PbMg5Te2Se4 (Cm)

PbMg5Te2Se4 was built from PbCd5S2Se4 (Cm; itself made from CdSe by substitution) by replacing Cd by Mg, then replacing S by Te.

How was it computed?
The geometry is from r2SCAN (VASP, 450 eV cutoff) under symmetry constraints. Single-point runs followed with the hybrid B3LYP (VASP). Values from PBEsol (VASP) follow a separate relaxation.

Computing times, on virtual CPUs of a shared server
Method | k-points | One run
r2SCAN (VASP) | 6×3×6 | not given
r2SCAN (GPAW) | 6×3×6 | 33 min on 8 CPUs
PBEsol (VASP) | 6×3×6 | not given
GLLB-SC (GPAW) | 6×3×6 | 4.6 min on 4 CPUs
B3LYP (VASP) | 4×2×4 | not given
One run is the wall time to compute the 12-atom cell from scratch, at fixed geometry with those k-points, plus any analysis of its bands, orbitals and charges, which differs between methods.

Spin-orbit coupling is left out of the properties listed below, though the crystal holds Pb and Te.

What does the calculation predict?
Method | Band gap (eV) | Formation energy (eV/atom) | Volume per atom (Å³) | Harmonic-mean electron mass (m_e)
r2SCAN | 2.18 | −1.134 | 29.93 | 0.521
B3LYP | 2.98 | n/a | n/a | n/a
PBEsol | 1.78 | −0.907 | 29.55 | 0.546

In r2SCAN the gap is indirect; the valence edge is mainly Se p.

What is known of its stability?
At 0 K, the machine-learned potential PET-OMat-S+D3(BJ) finds no imaginary vibration in a supercell of 24 atoms.

Where are the atoms?
data_PbMg5Te2Se4
_symmetry_space_group_name_H-M 'Cm'
_symmetry_Int_Tables_number 8
_cell_length_a 19.816
_cell_length_b 4.392
_cell_length_c 8.649
_cell_angle_alpha 90
_cell_angle_beta 107.41
_cell_angle_gamma 90
loop_
_atom_site_label
_atom_site_fract_x
_atom_site_fract_y
_atom_site_fract_z
Te1 0.9123 0 0.216
Te2 0.5901 0 0.5548
Se1 0.5634 0 0.0535
Se2 0.243 0 0.3456
Se3 0.9136 0 0.6973
Se4 0.2707 0 0.8476
Mg1 0.9922 0 0.9992
Mg2 0.6646 0 0.3197
Mg3 0.3264 0 0.1589
Mg4 0.338 0 0.6351
Mg5 0.0002 0 0.529
Pb1 0.6854 0 0.8933